Relaxed structures: Bi4SeS

In Bi4SeS, one S atom in 6 was replaced by Cl or Te. All runs used one cell of 36 atoms, in which the atoms and the lattice relaxed.

Cl substituting for S in Bi4SeS (P-3m1), 1 in 6, relaxed in PBE+D3(BJ) (Quantum ESPRESSO):
{"group": "P31m", "cell": {"a": 7.215, "c": 23.735}, "sites": [["Bi", "1a", 0, 0, 0.1279], ["Bi", "1a", 0, 0, 0.8628], ["Bi", "2b", "1/3", "2/3", 0.1323], ["Bi", "2b", "1/3", "2/3", 0.865], ["Bi", "3c", 0, 0.331, 0.5447], ["Bi", "3c", 0, 0.3382, 0.051], ["Bi", "3c", 0, 0.3541, 0.2979], ["Bi", "3c", 0, 0.6598, 0.4641], ["Bi", "3c", 0, 0.6664, 0.7003], ["Bi", "3c", 0, 0.6698, 0.9452], ["Cl", "1a", 0, 0, 0.3647], ["S", "1a", 0, 0, 0.638], ["S", "2b", "1/3", "2/3", 0.3632], ["S", "2b", "1/3", "2/3", 0.637], ["Se", "3c", 0, 0.3334, 0.7739], ["Se", "3c", 0, 0.6661, 0.2268]]}

Te substituting for S in Bi4SeS (P-3m1), 1 in 6, relaxed in PBE+D3(BJ) (Quantum ESPRESSO):
{"group": "P31m", "cell": {"a": 7.192, "c": 23.853}, "sites": [["Bi", "1a", 0, 0, 0.1331], ["Bi", "1a", 0, 0, 0.8665], ["Bi", "2b", "1/3", "2/3", 0.1321], ["Bi", "2b", "1/3", "2/3", 0.8644], ["Bi", "3c", 0, 0.3128, 0.5461], ["Bi", "3c", 0, 0.3322, 0.0512], ["Bi", "3c", 0, 0.3473, 0.2965], ["Bi", "3c", 0, 0.6494, 0.4633], ["Bi", "3c", 0, 0.6626, 0.7006], ["Bi", "3c", 0, 0.6648, 0.9459], ["S", "1a", 0, 0, 0.6384], ["S", "2b", "1/3", "2/3", 0.3609], ["S", "2b", "1/3", "2/3", 0.6362], ["Se", "3c", 0, 0.3329, 0.7736], ["Se", "3c", 0, 0.6735, 0.223], ["Te", "1a", 0, 0, 0.3743]]}
